Relaxed structures: Sc2AlIn3N6

Biaxial strain was applied to Sc2AlIn3N6 in the (010) plane. Positive strain is tensile. Indices refer to the conventional cell of the ordered crystal (P1). The atoms and the rest of the lattice relaxed, so that the only stress is the imposed one.

Sc2AlIn3N6 (P1), -1.5% biaxial strain in the (010) plane, relaxed in PBE (VASP):
12
Lattice="-2.9569 -1.5095 -5.0769 2.972 -1.5094 -5.0774 -0.0241 -4.2041 5.068" pbc="T T T"
In 0.452 -2.764 -9.28
N -0.448 -3.028 -7.331
Sc 0.506 -1.792 -5.932
N 0.332 -4.924 -5.033
N -0.446 -1.853 -4.067
Sc -0.478 -3.832 -3.396
Al 2.454 -3.363 -1.707
N 0.64 -3.996 -1.585
N -0.53 -0.901 -0.634
In -0.481 -2.95 0.004
N 0.451 -2.829 2.014
In 0.487 -4.941 2.581

Sc2AlIn3N6 (P1), -0.75% biaxial strain in the (010) plane, relaxed in PBE (VASP):
12
Lattice="-2.9796 -1.5156 -5.0375 2.9944 -1.5156 -5.0377 -0.0241 -4.2415 5.0345" pbc="T T T"
In 0.462 -2.775 -9.21
N -0.459 -3.049 -7.266
Sc 0.514 -1.793 -5.89
N 0.342 -4.964 -4.983
N -0.457 -1.869 -4.036
Sc -0.488 -3.854 -3.368
Al 2.471 -3.387 -1.69
N 0.65 -4.024 -1.568
N -0.543 -0.907 -0.629
In -0.493 -2.962 0.004
N 0.46 -2.857 2.005
In 0.498 -4.98 2.562

Sc2AlIn3N6 (P1), +0.75% biaxial strain in the (010) plane, relaxed in PBE (VASP):
12
Lattice="-3.025 -1.5351 -4.9648 3.0393 -1.5351 -4.9645 -0.0241 -4.309 4.9653" pbc="T T T"
In 0.482 -2.81 -9.082
N -0.479 -3.099 -7.147
Sc 0.53 -1.805 -5.814
N 0.362 -5.048 -4.895
N -0.475 -1.906 -3.979
Sc -0.506 -3.904 -3.319
Al 2.505 -3.437 -1.661
N 0.669 -4.08 -1.542
N -0.567 -0.918 -0.619
In -0.514 -2.989 0
N 0.475 -2.909 1.985
In 0.519 -5.055 2.517

Sc2AlIn3N6 (P1), +1.5% biaxial strain in the (010) plane, relaxed in PBE (VASP):
12
Lattice="-3.0477 -1.5479 -4.9311 3.0617 -1.5479 -4.9306 -0.0241 -4.3397 4.93" pbc="T T T"
In 0.492 -2.834 -9.024
N -0.488 -3.128 -7.093
Sc 0.538 -1.816 -5.779
N 0.371 -5.091 -4.855
N -0.483 -1.926 -3.953
Sc -0.515 -3.931 -3.299
Al 2.522 -3.464 -1.65
N 0.677 -4.109 -1.532
N -0.578 -0.924 -0.615
In -0.524 -3.004 -0.003
N 0.482 -2.933 1.974
In 0.528 -5.092 2.493

Sc2AlIn3N6 (P1), +1.5% biaxial strain in the (010) plane, other dimensions held, relaxed in PBE (VASP):
12
Lattice="-3.0473 -1.5471 -5.0002 3.0621 -1.5471 -5.0002 -0.0245 -4.3405 5.0002" pbc="T T T"
In 0.488 -2.834 -9.149
N -0.481 -3.121 -7.198
Sc 0.535 -1.82 -5.855
N 0.365 -5.086 -4.929
N -0.478 -1.926 -4.008
Sc -0.51 -3.935 -3.343
Al 2.524 -3.463 -1.673
N 0.673 -4.111 -1.553
N -0.572 -0.922 -0.625
In -0.518 -3.005 0
N 0.479 -2.931 2
In 0.52 -5.095 2.533
